TaWNiCu (Pmmm)

TaWNiCu was derived from TaRuNiCu (Pmmm) by replacing Ru by W.

The geometry is from r2SCAN (our DFT code, 500 eV cutoff) under symmetry constraints. Values from the hybrid HSE06 (our DFT code) and PBEsol (our DFT code) follow a separate relaxation.

Computing times, on virtual CPUs of a shared AMD EPYC server
Method | k-points | One run
r2SCAN (our DFT code) | 11×10×10 | 66 s on 1 CPU
r2SCAN (VASP) | 11×10×10 | not given
PBEsol (our DFT code) | 11×10×10 | 54 s on 1 CPU
mBEEF (VASP) | 11×10×10 | not given
r2SCAN+rVV10 (our DFT code) | 11×10×10 | 29 s on 1 CPU
HSE06 (our DFT code) | 9×8×8 | 38 s on 4 CPUs
HSE12 (our DFT code) | 9×8×8 | 41 s on 4 CPUs
RPA@r2SCAN (VASP) | n/a | not given
One run is the wall time to compute the 4-atom cell from scratch, at fixed geometry with those k-points, plus any analysis of its bands, orbitals and charges, which differs between methods. The RPA's time for a cell covers about twenty starts of its program, on the primitive cell and several k-meshes, which count as one run.

The properties listed below are for a state with no moment on Ni. HSE06 tends to make a metal's bands too wide and its moments too large, so a GGA is often nearer to measurement. The density of states is a broadened average over interpolated bands, and can be 20% or more from the value at the Fermi level itself.

Formation energy (eV/atom): r2SCAN gives 0.114, HSE06 gives 0.208, PBEsol gives 0.073
Volume per atom (Å³): r2SCAN gives 13.86, HSE06 gives 13.89, PBEsol gives 13.67
Bulk modulus (GPa): HSE06 gives 227, PBEsol gives 238
Density of states at E_F (states/eV per atom): r2SCAN gives 0.72, HSE06 gives 0.54, PBEsol gives 0.76
Shear modulus (GPa): HSE06 gives 75, PBEsol gives 85
Debye temperature from elasticity (K): HSE06 gives 316, PBEsol gives 335

It has no band gap in r2SCAN, and the states at the Fermi level are mainly W d and Ni d. It has none in HSE06 or HSE12 either.

At 0 K, r2SCAN finds no imaginary vibration at the zone centre. In r2SCAN it is unstable against its elements. The RPA's numerical error is about 5 meV per atom in a crystal with a clear gap and 15 in one without, or at times three times that, so it doesn't resolve smaller differences. Its formation energies count from magnetic elements whose own energies can be 0.1 to 0.2 eV per atom off. In RPA@r2SCAN (VASP), at the r2SCAN geometry, this crystal's formation energy from the elements is 0.123 eV/atom.

The crystal is orthorhombic (Pmmm). Its primitive cell in JSON:
{"lattice_angstrom": [[-3.7971, 0.0, 0.0], [0.0, -3.8604, 0.0], [0.0, 0.0, 3.7811]], "species": ["Ni", "Cu", "W", "Ta"], "fractional": [[0.5, 0.0, 0.5], [0.0, 0.5, 0.5], [0.5, 0.5, 0.0], [0.0, 0.0, 0.0]]}